Relaxed structures: In2CuAu3Sn3

In In2CuAu3Sn3, one In atom in 8 (4-fold site) was replaced by Mg or Zn. All runs used one cell of 36 atoms, in which the atoms and the lattice relaxed.

In2CuAu3Sn3 (P3m1), relaxed in HSE06:
{"group": "P3m1", "cell": {"a": 4.618, "c": 11.205}, "sites": [["Au", "1a", 0, 0, 0.6663], ["Au", "1b", "1/3", "2/3", 0.3416], ["Au", "1c", "2/3", "1/3", 0.9948], ["Cu", "1b", "1/3", "2/3", 0.5906], ["In", "1a", 0, 0, 0.9124], ["In", "1c", "2/3", "1/3", 0.2553], ["Sn", "1a", 0, 0, 0.4276], ["Sn", "1b", "1/3", "2/3", 0.0844], ["Sn", "1c", "2/3", "1/3", 0.7271]]}

Mg substituting for In (4-fold site) in In2CuAu3Sn3 (P3m1), 1 in 8, relaxed in r2SCAN:
{"group": "P3m1", "cell": {"a": 9.174, "c": 11.197}, "sites": [["Au", "1a", 0, 0, 0.3342], ["Au", "1b", "1/3", "2/3", 0.0052], ["Au", "1c", "2/3", "1/3", 0.651], ["Au", "3d", 0.1671, 0.3341, 0.6595], ["Au", "3d", 0.3284, 0.1642, 0.007], ["Au", "3d", 0.5013, 0.0026, 0.3329], ["Cu", "1c", "2/3", "1/3", 0.4048], ["Cu", "3d", 0.168, 0.3359, 0.4125], ["In", "1b", "1/3", "2/3", 0.7493], ["In", "3d", 0.3363, 0.1681, 0.7462], ["In", "3d", 0.5002, 0.0004, 0.0868], ["Mg", "1a", 0, 0, 0.0904], ["Sn", "1a", 0, 0, 0.5732], ["Sn", "1b", "1/3", "2/3", 0.2733], ["Sn", "1c", "2/3", "1/3", 0.9138], ["Sn", "3d", 0.0024, 0.5012, 0.5702], ["Sn", "3d", 0.1644, 0.3289, 0.9174], ["Sn", "3d", 0.3293, 0.1646, 0.2689]]}

Mg substituting for In (4-fold site) in In2CuAu3Sn3 (P3m1), 1 in 8, relaxed in PBEsol:
{"group": "P3m1", "cell": {"a": 9.131, "c": 11.133}, "sites": [["Au", "1a", 0, 0, 0.3339], ["Au", "1b", "1/3", "2/3", 0.0052], ["Au", "1c", "2/3", "1/3", 0.6515], ["Au", "3d", 0.1669, 0.3339, 0.6584], ["Au", "3d", 0.3291, 0.1645, 0.0073], ["Au", "3d", 0.5012, 0.0024, 0.3331], ["Cu", "1c", "2/3", "1/3", 0.4065], ["Cu", "3d", 0.1676, 0.3351, 0.4126], ["In", "1b", "1/3", "2/3", 0.7489], ["In", "3d", 0.3359, 0.1679, 0.7463], ["In", "3d", 0.5001, 0.0001, 0.0866], ["Mg", "1a", 0, 0, 0.0898], ["Sn", "1a", 0, 0, 0.5727], ["Sn", "1b", "1/3", "2/3", 0.2737], ["Sn", "1c", "2/3", "1/3", 0.9141], ["Sn", "3d", 0.0021, 0.5011, 0.5704], ["Sn", "3d", 0.1645, 0.329, 0.917], ["Sn", "3d", 0.3298, 0.1649, 0.2696]]}

Mg substituting for In (4-fold site) in In2CuAu3Sn3 (P3m1), 1 in 8, relaxed in HSE06:
{"group": "P3m1", "cell": {"a": 9.192, "c": 11.211}, "sites": [["Au", "1a", 0, 0, 0.3328], ["Au", "1b", "1/3", "2/3", 0.0043], ["Au", "1c", "2/3", "1/3", 0.6548], ["Au", "3d", 0.1672, 0.3344, 0.6611], ["Au", "3d", 0.329, 0.1645, 0.0062], ["Au", "3d", 0.5011, 0.0023, 0.3326], ["Cu", "1c", "2/3", "1/3", 0.406], ["Cu", "3d", 0.1676, 0.3352, 0.4119], ["In", "1b", "1/3", "2/3", 0.7484], ["In", "3d", 0.3355, 0.1677, 0.7458], ["In", "3d", 0.5001, 0.0002, 0.0871], ["Mg", "1a", 0, 0, 0.09], ["Sn", "1a", 0, 0, 0.5732], ["Sn", "1b", "1/3", "2/3", 0.2721], ["Sn", "1c", "2/3", "1/3", 0.9144], ["Sn", "3d", 0.0018, 0.5009, 0.5706], ["Sn", "3d", 0.1646, 0.3292, 0.9177], ["Sn", "3d", 0.3298, 0.1649, 0.2684]]}

Zn substituting for In (4-fold site) in In2CuAu3Sn3 (P3m1), 1 in 8, relaxed in r2SCAN:
{"group": "P3m1", "cell": {"a": 9.173, "c": 11.162}, "sites": [["Au", "1a", 0, 0, 0.3248], ["Au", "1b", "1/3", "2/3", 0.0035], ["Au", "1c", "2/3", "1/3", 0.658], ["Au", "3d", 0.166, 0.332, 0.6565], ["Au", "3d", 0.3243, 0.1621, 0.0106], ["Au", "3d", 0.5009, 0.0017, 0.3342], ["Cu", "1c", "2/3", "1/3", 0.4105], ["Cu", "3d", 0.1655, 0.331, 0.4094], ["In", "1b", "1/3", "2/3", 0.7463], ["In", "3d", 0.0003, 0.5002, 0.0869], ["In", "3d", 0.3331, 0.1666, 0.7478], ["Sn", "1a", 0, 0, 0.5659], ["Sn", "1b", "1/3", "2/3", 0.2732], ["Sn", "1c", "2/3", "1/3", 0.9183], ["Sn", "3d", 0.1638, 0.3276, 0.9174], ["Sn", "3d", 0.3307, 0.1654, 0.2694], ["Sn", "3d", 0.5, 0.0001, 0.5722], ["Zn", "1a", 0, 0, 0.0866]]}

Zn substituting for In (4-fold site) in In2CuAu3Sn3 (P3m1), 1 in 8, relaxed in PBEsol:
{"group": "P3m1", "cell": {"a": 9.129, "c": 11.088}, "sites": [["Au", "1a", 0, 0, 0.3244], ["Au", "1b", "1/3", "2/3", 0.004], ["Au", "1c", "2/3", "1/3", 0.6574], ["Au", "3d", 0.1659, 0.3318, 0.6561], ["Au", "3d", 0.3245, 0.1623, 0.0107], ["Au", "3d", 0.5009, 0.0018, 0.3342], ["Cu", "1c", "2/3", "1/3", 0.411], ["Cu", "3d", 0.1655, 0.331, 0.4099], ["In", "1b", "1/3", "2/3", 0.7465], ["In", "3d", 0.0003, 0.5001, 0.0865], ["In", "3d", 0.3331, 0.1666, 0.7478], ["Sn", "1a", 0, 0, 0.5655], ["Sn", "1b", "1/3", "2/3", 0.2739], ["Sn", "1c", "2/3", "1/3", 0.9183], ["Sn", "3d", 0, 0.5, 0.5723], ["Sn", "3d", 0.1639, 0.3277, 0.9172], ["Sn", "3d", 0.3309, 0.1655, 0.2699], ["Zn", "1a", 0, 0, 0.0856]]}

Zn substituting for In (4-fold site) in In2CuAu3Sn3 (P3m1), 1 in 8, relaxed in HSE06:
{"group": "P3m1", "cell": {"a": 9.189, "c": 11.186}, "sites": [["Au", "1a", 0, 0, 0.3253], ["Au", "1b", "1/3", "2/3", 0.0028], ["Au", "1c", "2/3", "1/3", 0.66], ["Au", "3d", 0.1663, 0.3326, 0.659], ["Au", "3d", 0.3261, 0.1631, 0.009], ["Au", "3d", 0.5008, 0.0016, 0.3335], ["Cu", "1c", "2/3", "1/3", 0.4104], ["Cu", "3d", 0.1658, 0.3316, 0.4098], ["In", "1b", "1/3", "2/3", 0.7462], ["In", "3d", 0.0005, 0.5002, 0.0872], ["In", "3d", 0.3331, 0.1666, 0.747], ["Sn", "1a", 0, 0, 0.5671], ["Sn", "1b", "1/3", "2/3", 0.2718], ["Sn", "1c", "2/3", "1/3", 0.9179], ["Sn", "3d", 0.0001, 0.5, 0.572], ["Sn", "3d", 0.1639, 0.3277, 0.9178], ["Sn", "3d", 0.3307, 0.1654, 0.2685], ["Zn", "1a", 0, 0, 0.0872]]}
